Relaxed structures: Hf2Ti4C3N3

In Hf2Ti4C3N3, one C atom in 6 (site 3 of 3) was replaced by F, Si or P. All runs used one cell of 24 atoms, in which the atoms and the lattice relaxed.

Hf2Ti4C3N3 (P1), relaxed in r2SCAN:
24
Lattice="-1.7944 3.1137 5.0855 1.7951 3.1129 -5.0847 -8.0296 1.5558 0.0167" pbc="T T T"
Ti -6.17 4.669 -5.027
C 0.093 3.113 -3.77
N -2.722 4.669 -3.822
Ti -7.074 3.113 -2.526
Hf -1.782 3.112 -2.541
Ti -4.508 4.669 -2.541
N -0.843 1.556 -1.268
C -3.645 3.113 -1.291
N -0.843 4.67 -1.268
N -6.239 4.669 -1.24
Hf -2.679 1.556 0.003
Ti -5.415 3.113 -0.013
Hf -2.678 4.669 0.004
Ti -5.415 6.226 -0.012
Ti -7.965 4.669 0.058
C -7.145 3.113 1.273
C -1.702 3.113 1.315
N -4.517 4.669 1.263
C -7.144 6.226 1.273
Hf -3.576 3.113 2.544
Ti -6.303 4.67 2.544
Ti -8.868 3.113 2.559
C -5.44 3.114 3.794
N -8.034 4.669 3.845

Hf2Ti4C3N3 (P1), relaxed in PBEsol:
24
Lattice="-1.7815 3.0908 5.0481 1.782 3.0904 -5.0476 -7.9758 1.5446 0.0149" pbc="T T T"
Ti -6.133 4.635 -5.004
C 0.099 3.09 -3.742
Ti -7.028 3.09 -2.499
Hf -1.771 3.09 -2.524
Ti -4.479 4.635 -2.527
N -0.825 1.545 -1.252
C -3.629 3.091 -1.285
N -0.825 4.636 -1.252
N -6.197 4.635 -1.235
Hf -2.659 1.545 0.004
Ti -5.375 3.091 -0.009
Ti -7.915 4.635 0.044
Hf -2.659 4.635 0.004
Ti -5.375 6.181 -0.009
N -4.498 1.545 1.247
N -4.498 4.635 1.247
C -7.097 3.09 1.264
C -1.683 3.09 1.306
C -7.096 6.181 1.264
Ti -8.81 3.091 2.549
Hf -3.553 3.09 2.524
Ti -6.261 4.636 2.521
C -5.411 3.091 3.763
N -7.979 4.635 3.812

F substituting for C (site 3 of 3) in Hf2Ti4C3N3 (P1), 1 in 6, relaxed in r2SCAN:
24
Lattice="-1.8046 3.1288 5.1057 1.8042 3.1285 -5.1057 -8.0419 1.5649 0.0276" pbc="T T T"
C 0.127 3.14 -3.778
Hf -1.776 3.123 -2.545
Ti -4.493 4.586 -2.461
Ti 0.83 4.689 -2.427
N -0.818 1.555 -1.25
C -3.621 3.123 -1.283
N -0.857 4.699 -1.276
N -6.246 4.682 -1.226
Ti -5.298 3.133 -0.125
Ti 0.018 3.269 -0.059
Ti 0.003 6.115 -0.059
Hf -2.633 1.563 0.027
Hf -2.682 4.697 0.022
Ti -5.416 6.27 0.005
F -7.14 3.127 1.24
N -4.555 1.581 1.262
C -1.682 3.115 1.334
N -4.562 4.679 1.27
C -7.15 6.258 1.298
Hf -3.624 3.131 2.544
Ti -6.278 4.803 2.648
Ti -8.891 6.249 2.573
C -5.478 3.137 3.795
N -8.049 4.706 3.879

F substituting for C (site 3 of 3) in Hf2Ti4C3N3 (P1), 1 in 6, relaxed in PBEsol:
24
Lattice="-1.7921 3.1071 5.0708 1.792 3.1075 -5.071 -7.9853 1.5538 0.0279" pbc="T T T"
C 0.133 3.119 -3.752
Ti -7.033 3.1 -2.503
Hf -1.762 3.103 -2.529
Ti -4.461 4.56 -2.449
Ti 0.831 4.657 -2.41
C -3.601 3.102 -1.276
N -0.844 4.667 -1.262
N -0.801 1.545 -1.235
N -6.2 4.65 -1.219
Ti -5.263 3.111 -0.116
Ti 0.015 3.238 -0.065
Ti 0.002 6.084 -0.065
Hf -2.616 1.552 0.026
Hf -2.661 4.666 0.023
Ti -5.379 6.225 0.007
F -7.096 3.106 1.237
N -4.533 1.57 1.25
C -1.662 3.093 1.325
N -4.539 4.647 1.258
C -7.102 6.215 1.286
Hf -3.595 3.109 2.527
Ti -6.235 4.764 2.624
C -5.446 3.114 3.768
N -7.991 4.673 3.85

Si substituting for C (site 3 of 3) in Hf2Ti4C3N3 (P1), 1 in 6, relaxed in r2SCAN:
24
Lattice="-1.8263 3.1698 5.1797 1.8264 3.1643 -5.1763 -8.1187 1.5835 0.0362" pbc="T T T"
N -2.702 4.725 -3.893
C 0.093 3.15 -3.83
Hf -1.789 3.155 -2.6
Ti -4.533 4.646 -2.478
Ti 0.852 4.759 -2.467
N -0.874 1.571 -1.336
C -3.632 3.161 -1.281
N -0.894 4.756 -1.303
C -3.671 6.342 -1.276
N -6.302 4.748 -1.24
Ti -5.384 3.157 -0.112
Hf -2.658 1.574 0.024
Hf -2.708 4.76 0.026
Ti -8.077 4.888 -0.011
Ti -5.44 6.342 0.025
Ti -8.085 7.788 -0.016
Si -7.236 3.169 1.325
N -4.544 4.773 1.296
C -7.223 6.336 1.32
C -1.751 3.183 1.352
Hf -3.667 3.175 2.566
Ti -9.012 6.33 2.606
Ti -6.349 4.849 2.705
N -8.13 4.754 3.936

Si substituting for C (site 3 of 3) in Hf2Ti4C3N3 (P1), 1 in 6, relaxed in PBEsol:
24
Lattice="-1.8122 3.1444 5.1411 1.8117 3.1397 -5.1384 -8.0587 1.5716 0.0344" pbc="T T T"
N -2.703 4.693 -3.869
C 0.105 3.13 -3.801
Hf -1.777 3.131 -2.582
Ti -4.489 4.609 -2.464
Ti 0.837 4.719 -2.438
N -0.85 1.56 -1.312
C -3.608 3.137 -1.273
N -0.885 4.719 -1.29
C -3.655 6.292 -1.275
N -6.256 4.711 -1.235
Ti -5.33 3.135 -0.102
Ti 0.022 6.159 -0.071
Hf -2.641 1.562 0.025
Hf -2.686 4.723 0.028
Ti -8.031 4.846 -0.032
Ti -5.404 6.291 0.025
Si -7.19 3.144 1.314
C -1.725 3.154 1.342
N -4.529 4.731 1.28
C -7.169 6.286 1.308
Hf -3.635 3.15 2.548
Ti -8.937 6.282 2.6
Ti -6.294 4.813 2.681
N -8.069 4.718 3.903

P substituting for C (site 3 of 3) in Hf2Ti4C3N3 (P1), 1 in 6, relaxed in r2SCAN:
24
Lattice="-1.8233 3.1641 5.1625 1.8226 3.1587 -5.1595 -8.1178 1.5817 0.031" pbc="T T T"
N -2.715 4.724 -3.883
C 0.09 3.147 -3.819
Hf -1.791 3.154 -2.586
Ti -4.538 4.644 -2.481
Ti 0.854 4.75 -2.471
N -0.87 1.57 -1.322
C -3.636 3.156 -1.283
N -0.89 4.748 -1.299
C -3.675 6.33 -1.278
N -6.3 4.741 -1.243
Ti -5.378 3.15 -0.118
Hf -2.661 1.574 0.018
Hf -2.708 4.749 0.021
Ti -8.079 4.881 -0.002
Ti -5.44 6.331 0.017
Ti -8.088 7.771 -0.007
P -7.231 3.163 1.306
C -1.746 3.176 1.346
N -4.55 4.76 1.289
C -7.223 6.325 1.314
Hf -3.658 3.168 2.561
Ti -9.013 6.32 2.602
Ti -6.348 4.838 2.684
N -8.124 4.745 3.917

P substituting for C (site 3 of 3) in Hf2Ti4C3N3 (P1), 1 in 6, relaxed in PBEsol:
24
Lattice="-1.8098 3.1388 5.1244 1.8088 3.1334 -5.1215 -8.0596 1.5694 0.0299" pbc="T T T"
N -2.714 4.689 -3.858
C 0.101 3.124 -3.79
Hf -1.779 3.13 -2.568
Ti -7.131 3.132 -2.53
Ti -4.499 4.608 -2.467
Ti 0.845 4.71 -2.444
N -0.846 1.559 -1.298
C -3.612 3.131 -1.275
N -0.882 4.71 -1.285
C -3.658 6.279 -1.274
N -6.256 4.703 -1.237
Ti -5.33 3.127 -0.104
Hf -2.645 1.562 0.019
Hf -2.687 4.712 0.022
Ti -8.032 4.833 -0.02
Ti -5.404 6.28 0.02
Ti -8.038 7.718 -0.026
P -7.183 3.138 1.297
C -1.722 3.147 1.336
N -4.534 4.718 1.273
C -7.172 6.275 1.302
Hf -3.628 3.142 2.543
Ti -6.297 4.798 2.66
N -8.065 4.708 3.885
